Computed properties of MgHg5S3Se3 (Pm)

MgHg5S3Se3 was built from MgCd5S3Se3 (Pm; itself made from CdS by substitution) by replacing Cd by Hg.

Method
We optimised the atoms and lattice with plane-wave PBEsol in VASP, keeping the symmetry. We then ran LAK (VASP) on the result. For comparison we relaxed it with the machine-learned potential MACE-MPA-0.

Computing times, on virtual CPUs of a shared server
Method | k-points | One run
PBEsol (VASP) | 3×6×2 | 2.4 min on 1 CPU
LAK (VASP) | 3×6×2 | 11 min on 2 CPUs
MACE-MPA-0 | n/a | under 1 s on 1 CPU
One run is the wall time to compute the 12-atom cell from scratch, at fixed geometry with those k-points, plus any analysis of its bands, orbitals and charges, which differs between methods.

Spin-orbit coupling is left out of the properties listed below, though the crystal holds Hg. The formation energy's elemental references include the S8 molecule.

Structure
The crystal is monoclinic (Pm). Its primitive cell in fractional coordinates:
a, b, c = 7.314, 4.235, 10.348 Å; α, β, γ = 90°, 90.12°, 90°
Mg 0.3295 0 0.6744
S 0.0018 0 0.2487
S 0.3284 0 0.9109
S 0.8361 0.5 0.9228
Se 0.6598 0 0.5882
Se 0.4996 0.5 0.2416
Se 0.1753 0.5 0.5875
Hg 0.9998 0 0.0016
Hg 0.6743 0 0.3326
Hg 0.4971 0.5 0.9847
Hg 0.1607 0.5 0.3307
Hg 0.8377 0.5 0.6764

Mg has 1 S at 2.45 and 3 Se at 2.56 to 2.58 Å.

Properties
Property | Method and value
Band gap (eV) | PBEsol gives 0.00, LAK gives 0.22
Formation energy (eV/atom) | PBEsol gives −0.356, MACE-MPA-0 gives −0.351
Volume per atom (Å³) | PBEsol gives 26.71, MACE-MPA-0 gives 28.39
Bulk modulus (GPa) | MACE-MPA-0 gives 44

It has no band gap in PBEsol.

Stability
At 0 K, MACE-MPA-0 finds no imaginary vibration in a supercell of 24 atoms.